Tetragonal BeGaAlTe4 from first principles

The starting structure is a calculated one, made by putting other elements into a structure from the Materials Project or the Crystallography Open Database and relaxing it with the learned potential PET-OMat.

Method
r2SCAN: meta-GGA DFT (our DFT code), gave the structure
HSE06: hybrid DFT (VASP), at the r2SCAN geometry
PBEsol: plane-wave DFT (VASP), relaxed for itself

Computing times, on virtual CPUs of a shared AMD EPYC server
Method | k-points | One run
r2SCAN (our DFT code) | 6×6×6 | 63 s on 1 CPU
PBEsol (VASP) | 6×6×6 | not given
r2SCAN+D3(BJ) (our DFT code) | 6×6×6 | 45 s on 1 CPU
mTASK (VASP) | 6×6×6 | not given
PBE0-1/3 (VASP) | 3×3×3 | not given
HSE06 (VASP) | 3×3×3 | not given
One run is the wall time to compute the 7-atom cell from scratch, at fixed geometry with those k-points, plus any analysis of its bands, orbitals and charges, which differs between methods.

Spin-orbit coupling is left out of the properties listed below, though the crystal holds Te.

Structure
The crystal is tetragonal (I-4). Its primitive cell in extended XYZ format, in Å:
7
Lattice="-2.9363 2.9363 5.8992 2.9363 -2.9363 5.8992 2.9363 2.9363 -5.8992" pbc="T T T"
Be 0 0 0
Al 0 0 5.899
Ga 2.936 0 2.95
Te -1.455 1.623 4.406
Te 1.623 1.455 7.392
Te 4.391 1.313 -1.493
Te 1.313 1.482 1.493

Be has 4 Te at 2.48 Å; Al has 4 Te at 2.64 Å; Ga has 4 Te at 2.64 Å.

Properties
Property | r2SCAN | HSE06 | PBEsol
Band gap (eV) | 1.35 | 1.78 | 0.84
Formation energy (eV/atom) | −0.480 | n/a | −0.336
Volume per atom (Å³) | 29.06 | n/a | 28.04
Mean static permittivity | 10.2 | n/a | 11.8
Bulk modulus (GPa) | n/a | n/a | 38
Harmonic-mean electron mass (m_e) | 0.330 | n/a | 0.313

In r2SCAN the gap is indirect; the valence edge is mainly Te p; the conduction edge is mainly Te p and Ga s. PBE0-1/3 typically makes a semiconductor's gap 1.1 eV too wide. The hybrid PBE0-1/3 in the program VASP disagrees on the band gap, giving 2.87 eV.

Stability
At 0 K, r2SCAN finds no imaginary vibration at the zone centre.